Monoclinic Ti3PtS4Te4 from first principles

This crystal was derived from Hf3PtS4Te4 (P2/m; itself made from HfS2 by substitution) by replacing Hf by Ti.

How was it computed?
VASP relaxed the cell in r2SCAN+rVV10, with PBE PAW potentials (S, Ti_sv, Te, Pt), a 450 eV cutoff, Gaussian smearing of 0.1 eV. That geometry also served for v2-sregTM (VASP). A copy was also relaxed with rev-vdW-DF2 (Quantum ESPRESSO).

Computing times, on virtual CPUs of a shared Intel Xeon server
Method | k-points | One run
r2SCAN+rVV10 (VASP) | 5×9×3 | not given
rev-vdW-DF2 (Quantum ESPRESSO) | 5×9×3 | 6.3 min on 8 CPUs
v2-sregTM (VASP) | 5×9×3 | not given
One run is the wall time to compute the 12-atom cell from scratch, at fixed geometry with those k-points, plus any analysis of its bands, orbitals and charges, which differs between methods.

The formation energy's elemental references include the S8 molecule. v2-sregTM is a simplified and regularised form of Tao and Mo's meta-GGA. The density of states is a broadened average over interpolated bands, and can be 20% or more from the value at the Fermi level itself.

What does the calculation predict?
Property | r2SCAN+rVV10 | rev-vdW-DF2 | v2-sregTM
Formation energy (eV/atom) | −0.893 | −0.805 | n/a
Volume per atom (Å³) | 24.07 | 23.26 | n/a
Density of states within 0.4 eV of E_F (states/eV per atom) | 0.42 | 0.52 | 0.46

It has no band gap in r2SCAN+rVV10.

Where are the atoms?
The crystal is monoclinic (P2/m). Its primitive cell in JSON:
{"lattice_angstrom": [[0.0, 0.2011, 6.4585], [3.6015, 0.0, 0.0], [0.0, 12.4201, 0.044]], "species": ["S", "S", "S", "S", "Te", "Te", "Te", "Te", "Ti", "Ti", "Ti", "Pt"], "fractional": [[0.2256, 0.5, 0.8396], [0.2141, 0.0, 0.0662], [0.7859, 0.0, 0.9338], [0.7744, 0.5, 0.1604], [0.7411, 0.5, 0.6845], [0.2589, 0.5, 0.3155], [0.2648, 0.0, 0.5884], [0.7352, 0.0, 0.4116], [0.01, 0.0, 0.78], [0.99, 0.0, 0.22], [0.0, 0.5, 0.5], [0.0, 0.5, 0.0]]}